Monoclinic TaW3N4 from first principles

TaW3N4 was derived from WP (Pnma) by relaxing it anew from a structure of space group I41md, then replacing P by N, then replacing 25% of the W by Ta in an ordered pattern.

The geometry is from r2SCAN (our DFT code, 500 eV cutoff) under symmetry constraints. Values from the hybrid HSE06 (our DFT code), PBEsol (our DFT code) and the machine-learned potential MACE-MPA-0 follow a separate relaxation.

Computing times, on virtual CPUs of a shared AMD EPYC server
Method | k-points | One run
r2SCAN (our DFT code) | 10×10×10 | 2.8 min on 1 CPU
r2SCAN (VASP) | 10×10×10 | not given
PBEsol (our DFT code) | 10×10×10 | 1.9 min on 1 CPU
TM (VASP) | 10×10×10 | not given
r2SCAN+SOC (our DFT code) | 10×10×10 | 2 min on 4 CPUs
HSE06 (our DFT code) | 10×10×10 | 85 s on 8 CPUs
MACE-MPA-0 | n/a | under 1 s on 1 CPU
One run is the wall time to compute the 8-atom cell from scratch, at fixed geometry with those k-points, plus any analysis of its bands, orbitals and charges, which differs between methods.

HSE06 tends to make a metal's bands too wide and its moments too large, so a GGA is often nearer to measurement. The density of states is a broadened average over interpolated bands, and can be 20% or more from the value at the Fermi level itself.

The crystal is monoclinic, C2 (No. 5), with a = 4.074 Å, b = 9.967 Å, c = 4.070 Å, β = 90.2°. Its sites are N 2a (0, 0.420, 0), 2b (0, 0.921, 1/2), 4c (0.242, 0.171, 0.240); Ta 2a (0, 0.000, 0); W 2b (0, 0.493, 1/2), 4c (0.244, 0.747, 0.253).

Method | Formation energy (eV/atom) | Volume per atom (Å³) | Bulk modulus (GPa) | Density of states within 0.4 eV of E_F (states/eV per atom)
r2SCAN | −0.485 | 10.33 | n/a | 0.34
HSE06 | −0.374 | 10.19 | n/a | 0.27
PBEsol | −0.576 | 10.19 | n/a | 0.35
MACE-MPA-0 | −0.372 | 10.31 | 345 | n/a

It has no band gap in r2SCAN, and the states at the Fermi level are mainly W d. It has none in HSE06 either.

At 0 K, PBEsol finds no imaginary vibration at the zone centre. Its r2SCAN energy of mixing from WN and TaN in the I41md structure is −6 meV/atom.